Crystal record: HfTa2Fe3 (P4/mmm)

HfTa2Fe3 was built from TiTa2Fe3 (P4/mmm) by replacing Ti by Hf.

How was it computed?
We optimised the atoms and lattice with plane-wave PBEsol in VASP, keeping the symmetry. We then ran the hybrid HSE06 (our DFT code) on the result.

Computing times, on virtual CPUs of a shared AMD EPYC server
Method | k-points | One run
PBEsol (VASP) | 13×13×5 | not given
r2SCAN (our DFT code) | 13×13×5 | 3.4 min on 2 CPUs
mBEEF (VASP) | 13×13×5 | not given
HSE06 (our DFT code) | 11×11×4 | 2.4 min on 12 CPUs
PBEsol+DMFT (w2dynamics) | 16×16×6 | not given
One run is the wall time to compute the 6-atom cell from scratch, at fixed geometry with those k-points, plus any analysis of its bands, orbitals and charges, which differs between methods. DMFT's k-points and times are for primitive cells, which can have fewer atoms, and one run covers its bands and all the iterations of its loop.

The anisotropy is the energy with the spins across an axis, as a mean over such directions, less that with them along it. Here that axis is the crystal's main axis of symmetry. It is the spin-orbit part alone, with no dipolar or shape energy, for a perfectly ordered crystal at 0 K, from the magnetic force theorem on a finer k-mesh than the one listed (in the first method, 21×21×7). In tests on 17 metals, PBEsol gave the measured sign for 16, but came within a factor of two for only 10. HSE06 tends to make a metal's bands too wide and its moments too large, so a GGA is often nearer to measurement. Bulk HfTa2Fe3 was computed with parallel spins. At its relaxed geometry under PBEsol, the lower of two antiparallel starts ends about 30 meV per magnetic atom higher, and no other order was tried.

Where are the atoms?
The crystal is tetragonal (P4/mmm). Its primitive cell in extended XYZ format, in Å:
6
Lattice="3.044 0 0 0 3.044 0 0 0 9.1797" pbc="T T T"
Hf 0 0 0
Fe 1.522 1.522 4.59
Fe 1.522 1.522 1.625
Fe 1.522 1.522 7.555
Ta 0 0 3.076
Ta 0 0 6.103

What does the calculation predict?
Property | Method and value
Formation energy (eV/atom) | PBEsol gives −0.247
Spin moment per atom (μB) | PBEsol gives 0.31, HSE06 gives 0.37
Volume per atom (Å³) | PBEsol gives 14.18
Magnetocrystalline anisotropy (positive for an easy axis), in meV/atom | PBEsol gives 0.041

It has no band gap in PBEsol, and the states at the Fermi level are mainly Fe d. It has none in HSE06 either. r2SCAN in our DFT code disagrees on the formation energy, giving −0.077 eV/atom. Dynamical mean-field theory (PBEsol+DMFT in w2dynamics; U = 6.6 eV and J = 0.82 eV on Fe d) describes the paramagnet at 600 K. Such results depend on U and J. The paramagnet is a metal whose quasiparticles are damped, so its mass enhancement is rough. It has a mass enhancement of 1.9 and unscreened d moments of up to 0.8 μB.

What is known of its stability?
At 0 K, PBEsol finds no imaginary vibration at the zone centre.